Tetragonal LaCu2HgSi from first principles

LaCu2HgSi was built from LaZn3Si (I4mm) by replacing 33.3% of the Zn by Hg in an ordered pattern, then replacing Zn by Cu.

Structure relaxed by r2SCAN in our DFT code. Relaxed separately: PBEsol (our DFT code), the machine-learned potential PET-OMat-S and the hybrid HISS (our DFT code).

Computing times, on virtual CPUs of a shared Intel Xeon server
Method | k-points | One run
r2SCAN (our DFT code) | 9×9×9 | 1.7 min on 1 CPU
PBEsol (our DFT code) | 9×9×9 | 2 min on 1 CPU
r2SCAN+SOC (our DFT code) | 9×9×9 | 3 min on 2 CPUs
HISS (our DFT code) | 7×7×7 | 2.3 min on 4 CPUs
HSE06 (our DFT code) | 7×7×7 | 2.1 min on 4 CPUs
PET-OMat-S | n/a | under 1 s on 1 CPU
One run is the wall time to compute the 5-atom cell from scratch, at fixed geometry with those k-points, plus any analysis of its bands, orbitals and charges, which differs between methods.

HISS tends to make a metal's bands too wide and its moments too large, so a GGA is often nearer to measurement. HISS is a doubly range-separated hybrid on PBE, with exact exchange only at middle range. The density of states is a broadened average over interpolated bands, and can be 20% or more from the value at the Fermi level itself.

data_LaCu2HgSi
_symmetry_space_group_name_H-M 'I4mm'
_symmetry_Int_Tables_number 107
_cell_length_a 4.309
_cell_length_b 4.309
_cell_length_c 10.328
_cell_angle_alpha 90
_cell_angle_beta 90
_cell_angle_gamma 90
loop_
_atom_site_label
_atom_site_fract_x
_atom_site_fract_y
_atom_site_fract_z
Si1 0 0 0.3664
Hg1 0 0 0.623
Cu1 0 0.5 0.2706
La1 0 0 0.9943

Property | r2SCAN | PBEsol | PET-OMat-S | HISS
Formation energy (eV/atom) | −0.402 | −0.406 | −0.354 | n/a
Volume per atom (Å³) | 19.17 | 18.63 | 19.46 | 19.44
Bulk modulus (GPa) | n/a | n/a | 86 | n/a
Density of states at E_F (states/eV per atom) | 0.45 | 0.48 | n/a | 0.37
Highest phonon at Γ (cm⁻¹) | 311 | 320 | 308 | n/a

It has no band gap in r2SCAN. It has none in HISS or HSE06 either. Local-orbital PBEsol in the program CP2K has no result, as it failed a test of convergence.

At 0 K, r2SCAN finds no imaginary vibration at the zone centre, though PBEsol finds almost no stiffness against one strain.